Relaxed structures: TiN

In TiN, one Ti atom in 16 was replaced by Mo or Hf. All runs used one cell of 32 atoms, in which the atoms and the lattice relaxed.

Mo substituting for Ti in TiN (Fm-3m), 1 in 16, relaxed in PBE (VASP):
{"group": "Im-3m", "cell": {"a": 8.508}, "sites": [["Mo", "2a", 0, 0, 0], ["N", "8c", 0.25, 0.25, 0.25], ["N", "12d", 0, 0.25, 0.5], ["N", "12e", 0, 0, 0.2551], ["Ti", "6b", 0, 0, 0.5], ["Ti", "24h", 0, 0.25, 0.25]]}

Hf substituting for Ti in TiN (Fm-3m), 1 in 16, relaxed in PBE (VASP):
{"group": "Im-3m", "cell": {"a": 8.545}, "sites": [["Hf", "2a", 0, 0, 0], ["N", "8c", 0.25, 0.25, 0.25], ["N", "12d", 0, 0.25, 0.5], ["N", "12e", 0, 0, 0.2539], ["Ti", "6b", 0, 0, 0.5], ["Ti", "24h", 0, 0.2536, 0.2536]]}
